Relaxed structures: SiSb4Te7

In SiSb4Te7, one Si atom in 4 was replaced by P, In or Bi. All runs used one cell of 48 atoms, in which the atoms and the lattice relaxed.

SiSb4Te7 (P-3m1), relaxed in r2SCAN+rVV10 (our DFT code):
{"group": "P-3m1", "cell": {"a": 4.246, "c": 24.143}, "sites": [["Sb", "2d", "1/3", "2/3", 0.1499], ["Sb", "2d", "1/3", "2/3", 0.4176], ["Si", "1a", 0, 0, 0], ["Te", "1b", 0, 0, 0.5], ["Te", "2c", 0, 0, 0.2207], ["Te", "2d", "1/3", "2/3", 0.6534], ["Te", "2d", "1/3", "2/3", 0.9341]]}

SiSb4Te7 (P-3m1), relaxed in optPBE-vdW (VASP):
{"group": "P-3m1", "cell": {"a": 4.326, "c": 24.38}, "sites": [["Sb", "2d", "1/3", "2/3", 0.1511], ["Sb", "2d", "1/3", "2/3", 0.4171], ["Si", "1a", 0, 0, 0], ["Te", "1b", 0, 0, 0.5], ["Te", "2c", 0, 0, 0.2222], ["Te", "2d", "1/3", "2/3", 0.6542], ["Te", "2d", "1/3", "2/3", 0.9334]]}

P substituting for Si in SiSb4Te7 (P-3m1), 1 in 4, relaxed in r2SCAN+rVV10 (our DFT code):
48
Lattice="4.2373 -7.412 0.0096 4.237 7.4119 -0.0093 0.0011 -0.0305 24.0341" pbc="T T T"
P 4.24 -7.141 0.305
Te 4.24 -2.452 1.586
Te 2.051 1.248 1.56
Te 6.427 1.247 1.56
Te 4.239 4.885 1.639
Sb 4.239 -4.898 3.551
Sb 2.128 -1.182 3.629
Sb 6.346 -1.185 3.625
Sb 4.238 2.624 3.616
Te 4.239 -7.371 5.322
Te 2.109 -3.694 5.299
Te 2.131 3.718 5.29
Te 4.24 -0.07 5.354
Te 4.242 -2.549 8.317
Te 2.127 1.168 8.307
Te 6.356 1.168 8.307
Te 4.242 4.883 8.312
Sb 4.241 -4.995 10.022
Sb 2.121 -1.291 10.032
Sb 6.362 -1.29 10.032
Sb 4.241 2.415 10.015
Te 4.242 -0.047 12.01
Te 2.122 3.657 12.001
Te 6.361 3.657 12.001
Te 4.242 7.362 12
Sb 4.241 -2.504 13.993
Sb 2.126 1.202 13.995
Sb 6.356 1.202 13.995
Sb 4.241 4.904 13.983
Te 4.242 -4.972 15.712
Te 2.125 -1.266 15.704
Te 6.357 -1.265 15.704
Te 4.242 2.443 15.703
Te 2.146 -3.736 18.709
Te 6.338 -3.734 18.707
Te 4.242 -0.007 18.69
Te 4.242 7.366 18.685
Sb 4.241 4.848 20.298
Sb 2.15 1.187 20.364
Sb 6.329 1.188 20.371
Sb 4.241 -2.534 20.555
Te 4.242 -4.905 22.43
Te 2.137 -1.261 22.437
Te 6.346 -1.261 22.439
Te 4.243 2.434 22.421
Si 4.243 -0.112 23.808
Si 2.149 -3.679 23.988
Si 6.325 -3.672 23.999

In substituting for Si in SiSb4Te7 (P-3m1), 1 in 4, relaxed in r2SCAN+rVV10 (our DFT code):
{"group": "P-3m1", "cell": {"a": 8.521, "c": 24.054}, "sites": [["In", "1a", 0, 0, 0], ["Sb", "2d", "1/3", "2/3", 0.1539], ["Sb", "2d", "1/3", "2/3", 0.4175], ["Sb", "6i", 0.1665, 0.333, 0.5825], ["Sb", "6i", 0.1673, 0.3345, 0.8486], ["Si", "3e", 0, 0.5, 0], ["Te", "1b", 0, 0, 0.5], ["Te", "2c", 0, 0, 0.2221], ["Te", "2d", "1/3", "2/3", 0.6531], ["Te", "2d", "1/3", "2/3", 0.9335], ["Te", "3f", 0, 0.5, 0.5], ["Te", "6i", 0.0047, 0.5024, 0.7769], ["Te", "6i", 0.1669, 0.3337, 0.3462], ["Te", "6i", 0.1727, 0.3453, 0.0687]]}

In substituting for Si in SiSb4Te7 (P-3m1), 1 in 4, relaxed in rVV10 (our DFT code):
{"group": "P-3m1", "cell": {"a": 8.739, "c": 23.896}, "sites": [["In", "1a", 0, 0, 0], ["Sb", "2d", "1/3", "2/3", 0.1571], ["Sb", "2d", "1/3", "2/3", 0.4156], ["Sb", "6i", 0.1665, 0.3329, 0.5846], ["Sb", "6i", 0.1674, 0.3348, 0.8442], ["Si", "3e", 0, 0.5, 0], ["Te", "1b", 0, 0, 0.5], ["Te", "2c", 0, 0, 0.2276], ["Te", "2d", "1/3", "2/3", 0.6564], ["Te", "2d", "1/3", "2/3", 0.9315], ["Te", "3f", 0, 0.5, 0.5], ["Te", "6i", 0.0041, 0.502, 0.7714], ["Te", "6i", 0.1669, 0.3338, 0.3427], ["Te", "6i", 0.1729, 0.3458, 0.071]]}

In substituting for Si in SiSb4Te7 (P-3m1), 1 in 4, relaxed in optPBE-vdW (VASP):
{"group": "P-3m1", "cell": {"a": 8.695, "c": 24.261}, "sites": [["In", "1a", 0, 0, 0], ["Sb", "2d", "1/3", "2/3", 0.1549], ["Sb", "2d", "1/3", "2/3", 0.417], ["Sb", "6i", 0.1665, 0.333, 0.583], ["Sb", "6i", 0.1674, 0.3349, 0.8471], ["Si", "3e", 0, 0.5, 0], ["Te", "1b", 0, 0, 0.5], ["Te", "2c", 0, 0, 0.2237], ["Te", "2d", "1/3", "2/3", 0.6538], ["Te", "2d", "1/3", "2/3", 0.9326], ["Te", "3f", 0, 0.5, 0.5], ["Te", "6i", 0.0048, 0.5024, 0.7752], ["Te", "6i", 0.1668, 0.3337, 0.3454], ["Te", "6i", 0.1732, 0.3463, 0.0698]]}

Bi substituting for Si in SiSb4Te7 (P-3m1), 1 in 4, relaxed in r2SCAN+rVV10 (our DFT code):
{"group": "P-3m1", "cell": {"a": 8.578, "c": 23.914}, "sites": [["Bi", "1a", 0, 0, 0], ["Sb", "2d", "1/3", "2/3", 0.1598], ["Sb", "2d", "1/3", "2/3", 0.4176], ["Sb", "6i", 0.1665, 0.333, 0.5818], ["Sb", "6i", 0.1675, 0.335, 0.8488], ["Si", "3e", 0, 0.5, 0], ["Te", "1b", 0, 0, 0.5], ["Te", "2c", 0, 0, 0.2211], ["Te", "2d", "1/3", "2/3", 0.652], ["Te", "2d", "1/3", "2/3", 0.9338], ["Te", "3f", 0, 0.5, 0.5], ["Te", "6i", 0.0074, 0.5037, 0.7759], ["Te", "6i", 0.1666, 0.3332, 0.3469], ["Te", "6i", 0.176, 0.352, 0.07]]}

Bi substituting for Si in SiSb4Te7 (P-3m1), 1 in 4, relaxed in rVV10 (our DFT code):
{"group": "P-3m1", "cell": {"a": 8.793, "c": 23.802}, "sites": [["Bi", "1a", 0, 0, 0], ["Sb", "2d", "1/3", "2/3", 0.1628], ["Sb", "2d", "1/3", "2/3", 0.4153], ["Sb", "6i", 0.1664, 0.3329, 0.5841], ["Sb", "6i", 0.1675, 0.3349, 0.8447], ["Si", "3e", 0, 0.5, 0], ["Te", "1b", 0, 0, 0.5], ["Te", "2c", 0, 0, 0.2264], ["Te", "2d", "1/3", "2/3", 0.6553], ["Te", "2d", "1/3", "2/3", 0.9317], ["Te", "3f", 0, 0.5, 0.5], ["Te", "6i", 0.0058, 0.5029, 0.771], ["Te", "6i", 0.1664, 0.3327, 0.3436], ["Te", "6i", 0.1753, 0.3506, 0.0716]]}

Bi substituting for Si in SiSb4Te7 (P-3m1), 1 in 4, relaxed in optPBE-vdW (VASP):
{"group": "P-3m1", "cell": {"a": 8.743, "c": 24.208}, "sites": [["Bi", "1a", 0, 0, 0], ["Sb", "2d", "1/3", "2/3", 0.1601], ["Sb", "2d", "1/3", "2/3", 0.4171], ["Sb", "6i", 0.1665, 0.333, 0.5825], ["Sb", "6i", 0.1675, 0.335, 0.848], ["Si", "3e", 0, 0.5, 0], ["Te", "1b", 0, 0, 0.5], ["Te", "2c", 0, 0, 0.2219], ["Te", "2d", "1/3", "2/3", 0.6526], ["Te", "2d", "1/3", "2/3", 0.9331], ["Te", "3f", 0, 0.5, 0.5], ["Te", "6i", 0.0069, 0.5034, 0.7753], ["Te", "6i", 0.1666, 0.3331, 0.3465], ["Te", "6i", 0.1755, 0.3511, 0.0703]]}
